Crystal record: SrBiFeSnO6 (R3)

This crystal was modelled from SrBiFeTiO6 (R3) by replacing Ti by Sn.

How was it computed?
Structure relaxed by HSE06 in our DFT code. Relaxed separately: r2SCAN (our DFT code).

Computing times, on virtual CPUs of a shared AMD EPYC server
Method | k-points | One run
HSE06 (our DFT code) | 3×3×3 | 93 s on 1 CPU
r2SCAN (our DFT code) | 6×6×6 | 1.9 min on 1 CPU
MS2 (VASP) | 6×6×6 | not given
TASK (VASP) | 6×6×6 | not given
B1WC (VASP) | 3×3×3 | not given
PBEsol+DMFT (w2dynamics) | 8×8×8 | not given
One run is the wall time to compute the 10-atom cell from scratch, at fixed geometry with those k-points, plus any analysis of its bands, orbitals and charges, which differs between methods. Semilocal runs correct the energies, forces and stresses of HSE06 (our DFT code) for a coarse k-mesh, and a single run's time leaves them out. DMFT's k-points and times are for primitive cells, which can have fewer atoms, and one run covers its bands and all the iterations of its loop.

Spin-orbit coupling is left out of the properties listed below, though the crystal holds Bi. The HSE06 k-mesh is coarse, which can put its gap about 0.05 eV off. Bulk SrBiFeSnO6 was computed with parallel spins. At its relaxed geometry under PBEsol, the lower of two antiparallel starts ends about 70 meV per magnetic atom lower, so the moment, gap and stability given are not the ground state's.

What does the calculation predict?
Band gap (eV): HSE06 gives 3.25, r2SCAN gives 1.52
Formation energy (eV/atom): HSE06 gives −1.818, r2SCAN gives −1.946
Spin moment per atom (μB): HSE06 gives 0.50, r2SCAN gives 0.50
Volume per atom (Å³): HSE06 gives 12.88, r2SCAN gives 12.92

MS2 in the program VASP disagrees on the spin moment per atom, giving 0.10 μB. PBEsol in our DFT code disagrees on the band gap, giving 0.54 eV. Dynamical mean-field theory (PBEsol+DMFT in w2dynamics; U = 7.2 eV and J = 0.82 eV on Fe d; a static U of 8 eV on O p) describes the paramagnet at 600 K. Such results depend on U and J, and a gap is typically 0.6 eV off. The paramagnet is an insulator, whose states are 42% Fe d just below the gap and 49% just above. It has a gap of about 3.8 eV and unscreened d moments of up to 4.7 μB.

What is known of its stability?
At 0 K, PBEsol in our DFT code finds no imaginary vibration at the zone centre.

Where are the atoms?
The crystal is trigonal (R3). Its primitive cell in JSON:
{"lattice_angstrom": [[2.825, 1.631, 4.6592], [-2.825, 1.631, 4.6592], [0.0, -3.262, 4.6592]], "species": ["O", "O", "O", "O", "O", "O", "Sn", "Fe", "Sr", "Bi"], "fractional": [[0.5465, 0.4288, 0.9569], [0.4288, 0.9569, 0.5465], [0.9569, 0.5465, 0.4288], [0.481, 0.9163, 0.0659], [0.9163, 0.0659, 0.481], [0.0659, 0.481, 0.9163], [0.7452, 0.7452, 0.7452], [0.2396, 0.2396, 0.2396], [0.9999, 0.9999, 0.9999], [0.523, 0.523, 0.523]]}